Computed properties of Cd2Al3InO8 (R-3m)

This crystal was derived from CdGa2O4 (Fd-3m) by replacing Ga by In, then replacing 75% of the In by Al in an ordered pattern.

Method
VASP relaxed the cell in PBE, with PBE PAW potentials (O, Al, Cd, In_d), a 520 eV cutoff, Gaussian smearing of 0.02 eV. That geometry also served for the hybrid HSE06@PBE (GPAW). A copy was also relaxed with the machine-learned potential MACE-MPA-0.

Computing times, on virtual CPUs of a shared server
Method | k-points | One run
PBE (VASP) | 5×5×5 | not given
revTPSS (VASP) | 5×5×5 | not given
HSE06@PBE (GPAW) | 3×3×3 | 3.1 min on 4 CPUs
MACE-MPA-0 | n/a | under 1 s on 1 CPU
One run is the wall time to compute the 14-atom cell from scratch, at fixed geometry with those k-points, plus any analysis of its bands, orbitals and charges, which differs between methods.

Structure
The crystal is trigonal (R-3m). Its primitive cell in extended XYZ format, in Å:
14
Lattice="-0.1669 4.4231 4.4231 4.2562 0 4.2562 4.2562 4.2562 0" pbc="T T T"
O 4.939 7.829 5.446
O 5.492 5.403 3.02
O 3.11 3.02 3.02
O 2.876 5.636 5.636
O 7.322 7.829 7.829
O 7.555 5.213 5.213
O 5.492 3.02 5.403
O 4.939 5.446 7.829
Al 1.043 1.085 1.085
Al 3.171 3.213 1.085
Al 3.171 1.085 3.213
In 0.96 3.296 3.296
Cd 6.291 6.478 6.478
Cd 4.141 4.371 4.371

Properties
Property | Method and value
Band gap (eV) | PBE gives 1.79, HSE06@PBE gives 3.30
Formation energy (eV/atom) | PBE gives −2.174, MACE-MPA-0 gives −2.313
Volume per atom (Å³) | PBE gives 11.66, MACE-MPA-0 gives 11.63
Bulk modulus (GPa) | MACE-MPA-0 gives 152
Harmonic-mean electron mass (m_e) | PBE gives 0.249
Harmonic-mean hole mass (m_e) | PBE gives 1.77

In PBE the gap is indirect; the valence edge is mainly O p; the conduction edge is mainly O s and Cd s.

Stability
At 0 K, MACE-MPA-0 finds no imaginary vibration at the zone centre. Its PBE energy of mixing from CdIn2O4 and CdAl2O4 in the Fd-3m structure is +19 meV/atom.